Relaxed structures: Ga4Se3S

Sheets with different numbers of (100) layers were taken from layered Ga4Se3S, stacked as in the bulk. Indices refer to the conventional cell of the ordered crystal (C2/m). On the hexagonal axes of the simpler crystal in which S and Se aren't told apart, (100) is of the type {0001}. Each sheet stands free in vacuum, and its atoms and in-plane lattice relaxed.

Ga4Se3S (C2/m), relaxed in r2SCAN+D3(BJ):
{"group": "C2/m", "cell": {"a": 32.605, "b": 3.711, "c": 6.422, "beta": 101.07}, "sites": [["Ga", "4i", 0.0852, 0, 0.419], ["Ga", "4i", 0.0854, 0.5, 0.9277], ["Ga", "4i", 0.1613, 0, 0.4963], ["Ga", "4i", 0.1613, 0.5, 0.9977], ["S", "4i", 0.0536, 0.5, 0.2253], ["Se", "4i", 0.0488, 0, 0.7217], ["Se", "4i", 0.1978, 0, 0.8658], ["Se", "4i", 0.1982, 0.5, 0.3667]]}

Ga4Se3S (C2/m), relaxed in rVV10:
{"group": "C2/m", "cell": {"a": 32.59, "b": 3.798, "c": 6.57, "beta": 101.29}, "sites": [["Ga", "4i", 0.0845, 0, 0.4185], ["Ga", "4i", 0.0845, 0.5, 0.9271], ["Ga", "4i", 0.162, 0.5, 0.9983], ["Ga", "4i", 0.162, 0, 0.497], ["S", "4i", 0.0523, 0.5, 0.2243], ["Se", "4i", 0.0471, 0, 0.7204], ["Se", "4i", 0.1994, 0, 0.8672], ["Se", "4i", 0.1998, 0.5, 0.368]]}

Ga4Se3S (C2/m), relaxed in r2SCAN+rVV10:
{"group": "C2/m", "cell": {"a": 32.608, "b": 3.712, "c": 6.423, "beta": 101.08}, "sites": [["Ga", "4i", 0.0852, 0, 0.4189], ["Ga", "4i", 0.0854, 0.5, 0.9276], ["Ga", "4i", 0.1613, 0, 0.4963], ["Ga", "4i", 0.1613, 0.5, 0.9977], ["S", "4i", 0.0535, 0.5, 0.225], ["Se", "4i", 0.0487, 0, 0.7214], ["Se", "4i", 0.198, 0, 0.8659], ["Se", "4i", 0.1983, 0.5, 0.3668]]}

A sheet of Ga4Se3S (C2/m), 1 layer, relaxed in r2SCAN+D3(BJ):
8
Lattice="6.4218 0 0 0 3.7108 0 0 0 17.8802" pbc="T T F"
Se 4.329 0 6.544
S 1.116 1.855 6.706
Ga 2.161 0 7.72
Ga 5.424 1.855 7.719
Ga 2.182 0 10.154
Ga 5.399 1.855 10.151
Se 4.326 0 11.325
Se 1.116 1.855 11.335

A sheet of Ga4Se3S (C2/m), 1 layer, relaxed in rVV10:
8
Lattice="6.5573 0 0 0 3.7894 0 0 0 17.8802" pbc="T T F"
Se 4.42 0 6.492
S 1.139 1.895 6.668
Ga 2.207 0 7.698
Ga 5.539 1.895 7.694
Ga 2.228 0 10.176
Ga 5.513 1.895 10.171
Se 4.417 0 11.372
Se 1.139 1.895 11.383

A sheet of Ga4Se3S (C2/m), 1 layer, relaxed in r2SCAN+rVV10:
8
Lattice="6.4169 0 0 0 3.708 0 0 0 17.8802" pbc="T T F"
Se 4.325 0 6.543
S 1.115 1.854 6.703
Ga 2.16 0 7.72
Ga 5.42 1.854 7.719
Ga 2.18 0 10.154
Ga 5.395 1.854 10.151
Se 4.323 0 11.327
Se 1.115 1.854 11.337

A sheet of Ga4Se3S (C2/m), 2 layers, relaxed in r2SCAN+D3(BJ):
16
Lattice="6.4218 0 0 0 3.7108 0 0 0 25.972" pbc="T T F"
Se 4.33 0 6.536
S 1.117 1.855 6.699
Ga 2.163 0 7.712
Ga 5.425 1.855 7.711
Ga 2.183 0 10.145
Ga 5.4 1.855 10.142
Se 4.327 0 11.315
Se 1.117 1.855 11.323
Se 2.187 0 14.649
Se 5.398 1.855 14.657
Ga 4.325 0 15.83
Ga 1.12 1.855 15.827
Ga 4.3 0 18.261
Ga 1.141 1.855 18.26
S 2.187 0 19.273
Se 5.396 1.855 19.436

A sheet of Ga4Se3S (C2/m), 2 layers, relaxed in rVV10:
16
Lattice="6.5634 0 0 0 3.7929 0 0 0 25.972" pbc="T T F"
Se 4.426 0 6.487
S 1.141 1.896 6.664
Ga 2.211 0 7.691
Ga 5.546 1.896 7.687
Ga 2.232 0 10.17
Ga 5.52 1.896 10.164
Se 4.423 0 11.366
Se 1.142 1.896 11.375
Se 2.235 0 14.597
Se 5.517 1.896 14.606
Ga 4.421 0 15.808
Ga 1.145 1.896 15.802
Ga 4.394 0 18.285
Ga 1.166 1.896 18.281
S 2.236 0 19.308
Se 5.514 1.896 19.485

A sheet of Ga4Se3S (C2/m), 2 layers, relaxed in r2SCAN+rVV10:
16
Lattice="6.4197 0 0 0 3.7096 0 0 0 25.972" pbc="T T F"
Se 4.329 0 6.533
S 1.117 1.855 6.694
Ga 2.162 0 7.71
Ga 5.424 1.855 7.709
Ga 2.183 0 10.144
Ga 5.399 1.855 10.141
Se 4.326 0 11.317
Se 1.117 1.855 11.325
Se 2.186 0 14.646
Se 5.396 1.855 14.655
Ga 4.323 0 15.831
Ga 1.12 1.855 15.828
Ga 4.299 0 18.263
Ga 1.141 1.855 18.262
S 2.186 0 19.278
Se 5.394 1.855 19.439

A sheet of Ga4Se3S (C2/m), 3 layers, relaxed in r2SCAN+D3(BJ):
24
Lattice="6.4224 0 0 0 3.7112 0 0 0 33.8623" pbc="T T F"
Se 4.331 0 6.536
S 1.118 1.856 6.698
Ga 2.164 0 7.712
Ga 5.427 1.856 7.71
Ga 2.185 0 10.144
Ga 5.402 1.856 10.142
Se 4.329 0 11.314
Se 1.118 1.856 11.322
Se 2.188 0 14.638
Se 5.402 1.856 14.65
Ga 4.326 0 15.819
Ga 1.125 1.856 15.819
Ga 4.3 0 18.248
Ga 1.145 1.856 18.252
S 2.191 0 19.264
Se 5.396 1.856 19.417
Se 1.21 1.856 22.545
S 4.415 0 22.698
Ga 2.306 0 23.715
Ga 5.461 1.856 23.711
Ga 2.28 0 26.145
Ga 5.481 1.856 26.145
Se 4.418 0 27.328
Se 1.204 1.856 27.315

A sheet of Ga4Se3S (C2/m), 3 layers, relaxed in rVV10:
24
Lattice="6.5663 0 0 0 3.796 0 0 0 33.8623" pbc="T T F"
Se 4.428 0 6.506
S 1.142 1.898 6.683
Ga 2.212 0 7.708
Ga 5.548 1.898 7.705
Ga 2.233 0 10.187
Ga 5.522 1.898 10.182
Se 4.425 0 11.382
Se 1.143 1.898 11.391
Se 2.234 0 14.593
Se 5.52 1.898 14.604
Ga 4.421 0 15.801
Ga 1.147 1.898 15.8
Ga 4.395 0 18.276
Ga 1.167 1.898 18.278
S 2.238 0 19.305
Se 5.513 1.898 19.472
Se 1.242 1.898 22.47
S 4.517 0 22.637
Ga 2.36 0 23.666
Ga 5.588 1.898 23.666
Ga 2.334 0 26.142
Ga 5.607 1.898 26.145
Se 1.234 1.898 27.338
Se 4.52 0 27.351

A sheet of Ga4Se3S (C2/m), 3 layers, relaxed in r2SCAN+rVV10:
24
Lattice="6.421 0 0 0 3.7107 0 0 0 33.8623" pbc="T T F"
Se 4.331 0 6.531
S 1.118 1.855 6.692
Ga 2.164 0 7.707
Ga 5.426 1.855 7.706
Ga 2.184 0 10.141
Ga 5.401 1.855 10.138
Se 4.328 0 11.314
Se 1.119 1.855 11.322
Se 2.187 0 14.635
Se 5.401 1.855 14.646
Ga 4.325 0 15.818
Ga 1.124 1.855 15.819
Ga 4.3 0 18.249
Ga 1.145 1.855 18.254
S 2.191 0 19.269
Se 5.395 1.855 19.423
Se 1.21 1.855 22.544
S 4.414 0 22.697
Ga 2.304 0 23.718
Ga 5.46 1.855 23.714
Ga 2.279 0 26.149
Ga 5.48 1.855 26.148
Se 4.417 0 27.333
Se 1.203 1.855 27.321
